Relaxed structures: Gd2Zn6Ge3

The amount of Li in Gd2Zn6Ge3 was varied, by putting it in place of one Zn atom (8-fold site) in cells of 22 and 11 atoms. In each cell the atoms and the lattice relaxed.

Gd2Zn6Ge3 (P-62m), spin-polarized, relaxed in PBEsol (VASP):
{"group": "P-62m", "cell": {"a": 7.493, "c": 3.982}, "sites": [["Gd", "2c", "1/3", "2/3", 0], ["Ge", "3g", 0, 0.3881, 0.5], ["Zn", "3f", 0, 0.1909, 0], ["Zn", "3g", 0, 0.7164, 0.5]]}

Li substituting for Zn (8-fold site) in Gd2Zn6Ge3 (P-62m), 16.7% Li, spin-polarized, relaxed in PBEsol (VASP):
11
Lattice="0 0 -4.0135 3.7223 -6.4523 0 -3.7223 -6.4523 0" pbc="T T T"
Ge 2.26 -8.944 -2.007
Zn -2.672 -8.246 -2.007
Ge -0.872 -6.452 -2.007
Zn 1.605 -6.452 -2.007
Zn -2.672 -4.659 -2.007
Ge 2.26 -3.961 -2.007
Zn -0.676 -11.666 0
Gd -0.007 -8.6 0
Li -2.264 -6.452 0
Gd -0.007 -4.305 0
Zn -0.676 -1.239 0
